Relaxed structures from a DFT study of Sc on C's site in C (Fd-3m)

They can include metastable forms and reference structures, such as a clean host or a free molecule. Learned potentials proposed many of the starting structures, and made any amorphous part.

A periodic cell (C127Sc, charge +2, atomic moments summing to 0.8 μB), relaxed in r2SCAN:
128
Lattice="7.1195 -7.1195 0 7.1195 0 7.1195 0 -7.1195 7.1195" pbc="T T T"
C 4.859 -3.945 1.379
C 3.127 -2.218 1.356
C 1.452 -0.502 1.424
C 6.494 -5.449 1.683
C 2.228 -3.103 2.248
C 7.591 -8.446 2.251
C 5.779 -6.621 2.311
C 3.993 -4.871 2.259
C 3.11 -3.988 3.141
C 1.339 -2.218 3.144
C 4.89 -2.207 3.132
C 3.126 -0.429 3.144
C 6.697 -7.542 3.154
C 4.865 -5.751 3.181
C 8.479 -5.767 3.162
C 6.668 -3.945 3.187
C 7.571 -10.219 4.026
C 5.798 -8.44 4.031
C 9.347 -8.442 4.029
C 4.008 -6.668 4.039
C 7.58 -6.656 4.04
C 2.229 -4.883 4.027
C 4.003 -3.103 4.029
C 5.784 -4.873 4.054
C 6.689 -9.33 4.922
C 4.91 -7.553 4.923
C 8.466 -7.551 4.923
C 3.135 -5.771 4.906
C 6.685 -5.77 4.928
C 10.252 -5.777 4.924
C 1.345 -3.977 4.902
C 4.891 -3.998 4.924
C 8.473 -3.998 4.924
C 6.668 -2.26 4.871
C 3.11 -2.215 4.914
C 4.86 -0.453 4.872
C 7.578 -11.996 5.804
C 5.796 -10.22 5.811
C 9.348 -10.222 5.809
C 11.113 -8.453 5.797
C 4.02 -8.444 5.809
C 7.575 -8.44 5.811
C 2.248 -6.677 5.805
C 5.795 -6.662 5.813
C 9.355 -6.662 5.811
C 4.01 -4.887 5.812
C 7.577 -4.886 5.812
C 5.784 -3.128 5.798
C 6.495 -0.757 6.376
C 1.518 -5.634 6.561
C 6.691 -11.096 6.715
C 4.909 -9.331 6.701
C 8.466 -9.327 6.701
C 3.136 -7.559 6.703
C 6.687 -7.552 6.7
C 10.24 -7.555 6.696
C 4.906 -5.775 6.701
C 8.467 -5.775 6.7
C 12.021 -5.785 6.712
C 3.136 -3.98 6.696
C 6.685 -4.002 6.697
C 10.252 -3.998 6.702
C 4.865 -2.256 6.677
C 8.479 -2.236 6.693
C 12.898 -8.505 7.547
Sc 7.141 -13.754 7.562
C 9.368 -11.998 7.603
C 5.765 -11.937 7.634
C 4.003 -10.21 7.588
C 7.579 -10.211 7.596
C 11.127 -10.232 7.594
C 2.251 -8.456 7.592
C 5.795 -8.439 7.589
C 9.356 -8.44 7.59
C 4.018 -6.664 7.59
C 7.575 -6.663 7.588
C 11.129 -6.661 7.587
C 5.796 -4.888 7.588
C 9.354 -4.884 7.588
C 7.58 -3.115 7.582
C 8.473 -11.09 8.488
C 6.684 -9.323 8.481
C 10.253 -9.326 8.477
C 4.906 -7.552 8.478
C 8.467 -7.551 8.477
C 12.03 -7.534 8.46
C 3.136 -5.776 8.484
C 6.686 -5.775 8.478
C 10.239 -5.77 8.48
C 4.91 -3.997 8.478
C 8.466 -3.998 8.477
C 6.697 -2.229 8.468
C 9.37 -13.786 9.379
C 11.14 -12.003 9.37
C 7.606 -11.938 9.436
C 5.782 -10.198 9.379
C 9.368 -10.212 9.372
C 12.917 -10.226 9.366
C 4.009 -8.438 9.365
C 7.577 -8.441 9.365
C 11.15 -8.439 9.366
C 5.795 -6.664 9.365
C 9.356 -6.664 9.366
C 7.575 -4.886 9.366
C 6.684 -7.556 10.248
C 10.255 -11.111 10.26
C 8.472 -9.328 10.255
C 12.037 -9.331 10.256
C 10.253 -7.55 10.253
C 4.909 -5.775 10.256
C 8.466 -5.775 10.253
C 6.69 -3.996 10.257
C 11.123 -13.782 11.136
C 12.915 -12.005 11.145
C 7.591 -10.223 11.149
C 11.143 -10.222 11.148
C 5.782 -8.453 11.123
C 9.368 -8.446 11.139
C 7.578 -6.671 11.137
C 9.367 -12 11.158
C 12.035 -11.114 12.04
C 10.255 -9.335 12.037
C 8.473 -7.562 12.016
C 6.692 -5.789 12.022
C 12.885 -13.827 12.863
C 11.144 -12.003 12.928
C 9.367 -10.233 12.926
C 7.606 -8.51 12.865

A periodic cell (C127Sc, atomic moments summing to 0.9 μB), relaxed in r2SCAN:
128
Lattice="7.1195 -7.1195 0 7.1195 0 7.1195 0 -7.1195 7.1195" pbc="T T T"
C 4.862 -3.969 1.343
C 3.122 -2.231 1.324
C 1.424 -0.522 1.404
C 6.47 -5.515 1.64
C 7.585 -8.465 2.23
C 3.991 -4.891 2.233
C 2.224 -3.116 2.221
C 5.763 -6.652 2.278
C 6.687 -7.564 3.123
C 8.465 -5.785 3.124
C 3.11 -4.005 3.114
C 1.331 -2.236 3.12
C 4.891 -2.222 3.107
C 3.121 -0.439 3.115
C 4.867 -5.786 3.15
C 6.683 -3.968 3.154
C 7.572 -10.236 4.001
C 5.794 -8.458 4.007
C 9.343 -8.456 4
C 4.008 -6.678 4.008
C 7.572 -6.675 4.009
C 2.231 -4.899 3.998
C 5.784 -4.891 4.022
C 4.004 -3.118 4.003
C 6.685 -9.35 4.897
C 4.904 -7.57 4.896
C 8.461 -7.567 4.895
C 3.143 -5.797 4.873
C 6.681 -5.788 4.9
C 10.244 -5.791 4.896
C 1.339 -3.992 4.877
C 4.896 -4.013 4.898
C 8.466 -4.012 4.896
C 6.683 -2.269 4.853
C 3.11 -2.229 4.889
C 4.861 -0.458 4.854
C 7.612 -12.001 5.766
C 5.795 -10.241 5.79
C 9.35 -10.233 5.783
C 4.015 -8.459 5.786
C 7.571 -8.457 5.786
C 11.11 -8.468 5.776
C 2.27 -6.664 5.759
C 5.791 -6.679 5.786
C 9.349 -6.679 5.785
C 4.015 -4.899 5.784
C 7.572 -4.9 5.785
C 5.784 -3.137 5.777
C 6.469 -0.756 6.4
C 1.542 -5.656 6.544
C 6.694 -11.122 6.69
C 4.903 -9.348 6.675
C 8.463 -9.345 6.675
C 3.128 -7.569 6.671
C 6.682 -7.569 6.675
C 10.236 -7.571 6.672
C 4.904 -5.79 6.675
C 8.462 -5.79 6.674
C 12.017 -5.804 6.689
C 3.143 -3.987 6.682
C 6.681 -4.015 6.673
C 10.244 -4.011 6.676
C 4.867 -2.265 6.671
C 8.466 -2.24 6.669
Sc 7.23 -13.669 7.432
C 12.882 -8.513 7.537
C 5.751 -11.962 7.612
C 9.391 -11.991 7.55
C 3.998 -10.227 7.567
C 7.575 -10.232 7.571
C 11.128 -10.242 7.562
C 2.236 -8.462 7.571
C 5.79 -8.457 7.564
C 9.35 -8.458 7.565
C 4.011 -6.678 7.563
C 7.571 -6.679 7.564
C 11.124 -6.681 7.566
C 5.791 -4.902 7.564
C 9.349 -4.9 7.563
C 7.572 -3.125 7.559
C 12.025 -7.56 8.445
C 6.687 -2.239 8.449
C 8.469 -11.117 8.456
C 6.681 -9.342 8.456
C 10.247 -9.346 8.453
C 4.901 -7.567 8.451
C 8.462 -7.569 8.454
C 3.128 -5.786 8.454
C 6.682 -5.79 8.453
C 10.236 -5.788 8.456
C 4.904 -4.011 8.454
C 8.461 -4.011 8.452
C 9.354 -13.806 9.345
C 11.134 -12.02 9.344
C 9.358 -10.234 9.345
C 12.913 -10.242 9.343
C 4.003 -8.453 9.338
C 7.572 -8.458 9.343
C 11.139 -8.457 9.343
C 5.79 -6.679 9.341
C 9.35 -6.681 9.343
C 7.571 -4.901 9.342
C 7.575 -11.961 9.405
C 5.781 -10.218 9.352
C 10.248 -11.129 10.235
C 8.467 -9.347 10.232
C 12.029 -9.349 10.234
C 6.681 -7.571 10.227
C 10.247 -7.569 10.231
C 4.904 -5.791 10.233
C 8.463 -5.79 10.23
C 6.685 -4.012 10.234
C 11.117 -13.801 11.111
C 9.355 -12.019 11.128
C 12.915 -12.024 11.126
C 7.575 -10.238 11.123
C 11.136 -10.241 11.126
C 5.781 -8.467 11.103
C 9.357 -8.46 11.12
C 7.575 -6.686 11.117
C 12.03 -11.134 12.018
C 10.248 -9.351 12.014
C 8.468 -7.571 12.004
C 6.694 -5.805 12.007
C 12.87 -13.848 12.846
C 7.574 -8.521 12.847
C 11.137 -12.022 12.907
C 9.355 -10.244 12.903
